Relaxed structures: CdHgSSe

In CdHgSSe, one S atom in 9 (next to 4 Cd) was replaced by P, Te or I. All runs used one cell of 36 atoms, in which the atoms and the lattice relaxed.

CdHgSSe (P3m1), relaxed in r2SCAN:
{"group": "P3m1", "cell": {"a": 4.266, "c": 20.886}, "sites": [["Cd", "1a", 0, 0, 0.5023], ["Cd", "1a", 0, 0, 0.833], ["Cd", "1c", "2/3", "1/3", 0.6608], ["Hg", "1a", 0, 0, 0.1684], ["Hg", "1c", "2/3", "1/3", 0.3435], ["Hg", "1c", "2/3", "1/3", 0.9932], ["S", "1a", 0, 0, 0.6247], ["S", "1a", 0, 0, 0.9552], ["S", "1c", "2/3", "1/3", 0.4665], ["Se", "1a", 0, 0, 0.2963], ["Se", "1c", "2/3", "1/3", 0.1217], ["Se", "1c", "2/3", "1/3", 0.7884]]}

CdHgSSe (P3m1), relaxed in PBEsol:
{"group": "P3m1", "cell": {"a": 4.228, "c": 20.722}, "sites": [["Cd", "1a", 0, 0, 0.1667], ["Cd", "1a", 0, 0, 0.4974], ["Cd", "1b", "1/3", "2/3", 0.3391], ["Hg", "1a", 0, 0, 0.8316], ["Hg", "1b", "1/3", "2/3", 0.0075], ["Hg", "1b", "1/3", "2/3", 0.6562], ["S", "1a", 0, 0, 0.0445], ["S", "1a", 0, 0, 0.3752], ["S", "1b", "1/3", "2/3", 0.5336], ["Se", "1a", 0, 0, 0.7039], ["Se", "1b", "1/3", "2/3", 0.2116], ["Se", "1b", "1/3", "2/3", 0.8786]]}

CdHgSSe (P3m1), relaxed in r2SCAN+rVV10:
{"group": "P3m1", "cell": {"a": 4.241, "c": 20.787}, "sites": [["Cd", "1a", 0, 0, 0.1668], ["Cd", "1a", 0, 0, 0.4977], ["Cd", "1b", "1/3", "2/3", 0.3391], ["Hg", "1a", 0, 0, 0.8315], ["Hg", "1b", "1/3", "2/3", 0.0069], ["Hg", "1b", "1/3", "2/3", 0.6564], ["S", "1a", 0, 0, 0.0446], ["S", "1a", 0, 0, 0.3753], ["S", "1b", "1/3", "2/3", 0.5336], ["Se", "1a", 0, 0, 0.7039], ["Se", "1b", "1/3", "2/3", 0.2117], ["Se", "1b", "1/3", "2/3", 0.8785]]}

P substituting for S (next to 4 Cd) in CdHgSSe (P3m1), 1 in 9, relaxed in r2SCAN:
{"group": "P31m", "cell": {"a": 7.369, "c": 20.995}, "sites": [["Cd", "1a", 0, 0, 0.1696], ["Cd", "1a", 0, 0, 0.4936], ["Cd", "2b", "1/3", "2/3", 0.166], ["Cd", "2b", "1/3", "2/3", 0.4958], ["Cd", "3c", 0, 0.3266, 0.34], ["Hg", "1a", 0, 0, 0.8277], ["Hg", "2b", "1/3", "2/3", 0.8331], ["Hg", "3c", 0, 0.3311, 0.0077], ["Hg", "3c", 0, 0.3379, 0.6552], ["P", "1a", 0, 0, 0.3748], ["S", "1a", 0, 0, 0.0463], ["S", "2b", "1/3", "2/3", 0.0437], ["S", "2b", "1/3", "2/3", 0.3745], ["S", "3c", 0, 0.3351, 0.5352], ["Se", "1a", 0, 0, 0.7026], ["Se", "2b", "1/3", "2/3", 0.7063], ["Se", "3c", 0, 0.3303, 0.879], ["Se", "3c", 0, 0.3362, 0.211]]}

P substituting for S (next to 4 Cd) in CdHgSSe (P3m1), 1 in 9, relaxed in PBEsol:
{"group": "P31m", "cell": {"a": 7.302, "c": 20.825}, "sites": [["Cd", "1a", 0, 0, 0.1693], ["Cd", "1a", 0, 0, 0.4934], ["Cd", "2b", "1/3", "2/3", 0.1658], ["Cd", "2b", "1/3", "2/3", 0.4957], ["Cd", "3c", 0, 0.3271, 0.3402], ["Hg", "1a", 0, 0, 0.8287], ["Hg", "2b", "1/3", "2/3", 0.8326], ["Hg", "3c", 0, 0.3313, 0.008], ["Hg", "3c", 0, 0.3367, 0.655], ["P", "1a", 0, 0, 0.3746], ["S", "1a", 0, 0, 0.0463], ["S", "2b", "1/3", "2/3", 0.0437], ["S", "2b", "1/3", "2/3", 0.3744], ["S", "3c", 0, 0.3349, 0.535], ["Se", "1a", 0, 0, 0.7032], ["Se", "2b", "1/3", "2/3", 0.706], ["Se", "3c", 0, 0.331, 0.8793], ["Se", "3c", 0, 0.3363, 0.2112]]}

P substituting for S (next to 4 Cd) in CdHgSSe (P3m1), 1 in 9, relaxed in r2SCAN+rVV10:
{"group": "P31m", "cell": {"a": 7.322, "c": 20.9}, "sites": [["Cd", "1a", 0, 0, 0.1701], ["Cd", "1a", 0, 0, 0.4939], ["Cd", "2b", "1/3", "2/3", 0.1654], ["Cd", "2b", "1/3", "2/3", 0.4957], ["Cd", "3c", 0, 0.3268, 0.3399], ["Hg", "1a", 0, 0, 0.8254], ["Hg", "2b", "1/3", "2/3", 0.8342], ["Hg", "3c", 0, 0.3302, 0.0076], ["Hg", "3c", 0, 0.3405, 0.6552], ["P", "1a", 0, 0, 0.375], ["S", "1a", 0, 0, 0.047], ["S", "2b", "1/3", "2/3", 0.0433], ["S", "2b", "1/3", "2/3", 0.3744], ["S", "3c", 0, 0.3352, 0.5353], ["Se", "1a", 0, 0, 0.7012], ["Se", "2b", "1/3", "2/3", 0.7073], ["Se", "3c", 0, 0.3282, 0.8793], ["Se", "3c", 0, 0.337, 0.2111]]}

Te substituting for S (next to 4 Cd) in CdHgSSe (P3m1), 1 in 9, relaxed in r2SCAN:
{"group": "P31m", "cell": {"a": 7.43, "c": 21.015}, "sites": [["Cd", "1a", 0, 0, 0.1698], ["Cd", "1a", 0, 0, 0.5086], ["Cd", "2b", "1/3", "2/3", 0.1613], ["Cd", "2b", "1/3", "2/3", 0.4993], ["Cd", "3c", 0, 0.3603, 0.3342], ["Hg", "1a", 0, 0, 0.8233], ["Hg", "2b", "1/3", "2/3", 0.8377], ["Hg", "3c", 0, 0.3278, 0.0058], ["Hg", "3c", 0, 0.3446, 0.6596], ["S", "1a", 0, 0, 0.047], ["S", "2b", "1/3", "2/3", 0.0404], ["S", "2b", "1/3", "2/3", 0.3767], ["S", "3c", 0, 0.3384, 0.5373], ["Se", "1a", 0, 0, 0.6987], ["Se", "2b", "1/3", "2/3", 0.7087], ["Se", "3c", 0, 0.3256, 0.878], ["Se", "3c", 0, 0.3394, 0.2076], ["Te", "1a", 0, 0, 0.375]]}

Te substituting for S (next to 4 Cd) in CdHgSSe (P3m1), 1 in 9, relaxed in PBEsol:
{"group": "P31m", "cell": {"a": 7.365, "c": 20.849}, "sites": [["Cd", "1a", 0, 0, 0.1693], ["Cd", "1a", 0, 0, 0.5074], ["Cd", "2b", "1/3", "2/3", 0.1613], ["Cd", "2b", "1/3", "2/3", 0.4992], ["Cd", "3c", 0, 0.3608, 0.3341], ["Hg", "1a", 0, 0, 0.827], ["Hg", "2b", "1/3", "2/3", 0.8358], ["Hg", "3c", 0, 0.3287, 0.0066], ["Hg", "3c", 0, 0.3405, 0.6593], ["S", "1a", 0, 0, 0.0466], ["S", "2b", "1/3", "2/3", 0.0404], ["S", "2b", "1/3", "2/3", 0.3768], ["S", "3c", 0, 0.3377, 0.5372], ["Se", "1a", 0, 0, 0.7013], ["Se", "2b", "1/3", "2/3", 0.7078], ["Se", "3c", 0, 0.3284, 0.8784], ["Se", "3c", 0, 0.3393, 0.2077], ["Te", "1a", 0, 0, 0.3742]]}

Te substituting for S (next to 4 Cd) in CdHgSSe (P3m1), 1 in 9, relaxed in r2SCAN+rVV10:
{"group": "P31m", "cell": {"a": 7.384, "c": 20.908}, "sites": [["Cd", "1a", 0, 0, 0.1708], ["Cd", "1a", 0, 0, 0.5094], ["Cd", "2b", "1/3", "2/3", 0.1604], ["Cd", "2b", "1/3", "2/3", 0.4992], ["Cd", "3c", 0, 0.3605, 0.3341], ["Hg", "1a", 0, 0, 0.8194], ["Hg", "2b", "1/3", "2/3", 0.8398], ["Hg", "3c", 0, 0.3262, 0.0056], ["Hg", "3c", 0, 0.3488, 0.6596], ["S", "1a", 0, 0, 0.048], ["S", "2b", "1/3", "2/3", 0.0395], ["S", "2b", "1/3", "2/3", 0.3768], ["S", "3c", 0, 0.339, 0.5374], ["Se", "1a", 0, 0, 0.6959], ["Se", "2b", "1/3", "2/3", 0.7103], ["Se", "3c", 0, 0.3218, 0.8779], ["Se", "3c", 0, 0.3403, 0.2076], ["Te", "1a", 0, 0, 0.3754]]}

I substituting for S (next to 4 Cd) in CdHgSSe (P3m1), 1 in 9, relaxed in r2SCAN:
{"group": "P31m", "cell": {"a": 7.48, "c": 21.039}, "sites": [["Cd", "1a", 0, 0, 0.1665], ["Cd", "1a", 0, 0, 0.5229], ["Cd", "2b", "1/3", "2/3", 0.1589], ["Cd", "2b", "1/3", "2/3", 0.5039], ["Cd", "3c", 0, 0.3872, 0.3301], ["Hg", "1a", 0, 0, 0.8253], ["Hg", "2b", "1/3", "2/3", 0.8373], ["Hg", "3c", 0, 0.3284, 0.0046], ["Hg", "3c", 0, 0.3425, 0.6629], ["I", "1a", 0, 0, 0.3751], ["S", "1a", 0, 0, 0.0463], ["S", "2b", "1/3", "2/3", 0.04], ["S", "2b", "1/3", "2/3", 0.3786], ["S", "3c", 0, 0.3375, 0.5359], ["Se", "1a", 0, 0, 0.6977], ["Se", "2b", "1/3", "2/3", 0.7068], ["Se", "3c", 0, 0.3271, 0.8767], ["Se", "3c", 0, 0.3385, 0.2074]]}

I substituting for S (next to 4 Cd) in CdHgSSe (P3m1), 1 in 9, relaxed in PBEsol:
{"group": "P31m", "cell": {"a": 7.408, "c": 20.866}, "sites": [["Cd", "1a", 0, 0, 0.1661], ["Cd", "1a", 0, 0, 0.5207], ["Cd", "2b", "1/3", "2/3", 0.1591], ["Cd", "2b", "1/3", "2/3", 0.5038], ["Cd", "3c", 0, 0.3856, 0.3302], ["Hg", "1a", 0, 0, 0.8282], ["Hg", "2b", "1/3", "2/3", 0.8359], ["Hg", "3c", 0, 0.3292, 0.0051], ["Hg", "3c", 0, 0.3398, 0.6619], ["I", "1a", 0, 0, 0.3749], ["S", "1a", 0, 0, 0.0456], ["S", "2b", "1/3", "2/3", 0.0399], ["S", "2b", "1/3", "2/3", 0.3788], ["S", "3c", 0, 0.3372, 0.5363], ["Se", "1a", 0, 0, 0.7005], ["Se", "2b", "1/3", "2/3", 0.7066], ["Se", "3c", 0, 0.3292, 0.8772], ["Se", "3c", 0, 0.3382, 0.2072]]}

I substituting for S (next to 4 Cd) in CdHgSSe (P3m1), 1 in 9, relaxed in r2SCAN+rVV10:
{"group": "P31m", "cell": {"a": 7.435, "c": 20.913}, "sites": [["Cd", "1a", 0, 0, 0.1672], ["Cd", "1a", 0, 0, 0.5246], ["Cd", "2b", "1/3", "2/3", 0.1584], ["Cd", "2b", "1/3", "2/3", 0.504], ["Cd", "3c", 0, 0.3862, 0.3303], ["Hg", "1a", 0, 0, 0.8214], ["Hg", "2b", "1/3", "2/3", 0.8391], ["Hg", "3c", 0, 0.3272, 0.0045], ["Hg", "3c", 0, 0.3463, 0.6626], ["I", "1a", 0, 0, 0.376], ["S", "1a", 0, 0, 0.0468], ["S", "2b", "1/3", "2/3", 0.0391], ["S", "2b", "1/3", "2/3", 0.3789], ["S", "3c", 0, 0.3383, 0.536], ["Se", "1a", 0, 0, 0.6948], ["Se", "2b", "1/3", "2/3", 0.7082], ["Se", "3c", 0, 0.3238, 0.8765], ["Se", "3c", 0, 0.3389, 0.2074]]}
